Relaxed structures: BiPSe4

In BiPSe4, every P atom was replaced by V or Sb. Each began in the structure of BiPSe4, and the atoms and the lattice relaxed within its symmetry.

BiPSe4 (Cmcm), unstable to distortion according to a learned potential, relaxed in PBE (CP2K):
{"group": "Cmcm", "cell": {"a": 9.267, "b": 8.135, "c": 10.693}, "sites": [["Bi", "4c", 0, 0.0749, 0.75], ["P", "4c", 0, 0.3646, 0.25], ["Se", "8f", 0, 0.1865, 0.0842], ["Se", "8g", 0.1851, 0.4663, 0.75]]}

BiVSe4 (Cmcm), unstable to distortion according to a learned potential, relaxed in PBE (CP2K):
{"group": "Cmcm", "cell": {"a": 9.351, "b": 8.267, "c": 10.328}, "sites": [["Bi", "4c", 0, 0.0017, 0.75], ["Se", "8f", 0, 0.2329, 0.0635], ["Se", "8g", 0.186, 0.4305, 0.75], ["V", "4c", 0, 0.3942, 0.25]]}

BiSbSe4 (Cmcm), unstable to distortion according to a learned potential, relaxed in PBEsol (our DFT code):
{"group": "Cmcm", "cell": {"a": 9.443, "b": 8.369, "c": 9.804}, "sites": [["Bi", "4c", 0, 0.0636, 0.75], ["Sb", "4c", 0, 0.3887, 0.25], ["Se", "8f", 0, 0.1791, 0.0582], ["Se", "8g", 0.2074, 0.4339, 0.75]]}

BiSbSe4 (Cmcm), unstable to distortion according to a learned potential, relaxed in PBE (CP2K):
{"group": "Cmcm", "cell": {"a": 9.627, "b": 9.143, "c": 10.205}, "sites": [["Bi", "4c", 0, 0.0479, 0.75], ["Sb", "4c", 0, 0.3725, 0.25], ["Se", "8f", 0, 0.1732, 0.0643], ["Se", "8g", 0.2017, 0.4559, 0.75]]}

BiVSe4 (Cmcm), held on the lattice of BiPSe4, relaxed in r2SCAN (our DFT code):
{"group": "Cmcm", "cell": {"a": 9.167, "b": 8.063, "c": 10.114}, "sites": [["Bi", "4c", 0, 0.0111, 0.75], ["Se", "8f", 0, 0.2282, 0.062], ["Se", "8g", 0.1874, 0.4298, 0.75], ["V", "4c", 0, 0.3929, 0.25]]}

BiVSe4 (Cmcm), held on the lattice of BiPSe4, relaxed in PBEsol (our DFT code):
{"group": "Cmcm", "cell": {"a": 9.074, "b": 7.788, "c": 9.784}, "sites": [["Bi", "4c", 0, 0.0186, 0.75], ["Se", "8f", 0, 0.2328, 0.0551], ["Se", "8g", 0.1886, 0.4146, 0.75], ["V", "4c", 0, 0.3999, 0.25]]}

BiVSe4 (Cmcm), held on the lattice of BiPSe4, relaxed in PBE (CP2K):
{"group": "Cmcm", "cell": {"a": 9.26, "b": 8.167, "c": 10.638}, "sites": [["Bi", "4c", 0, 0.0045, 0.75], ["Se", "8f", 0, 0.2331, 0.0686], ["Se", "8g", 0.1862, 0.4249, 0.75], ["V", "4c", 0, 0.3955, 0.25]]}
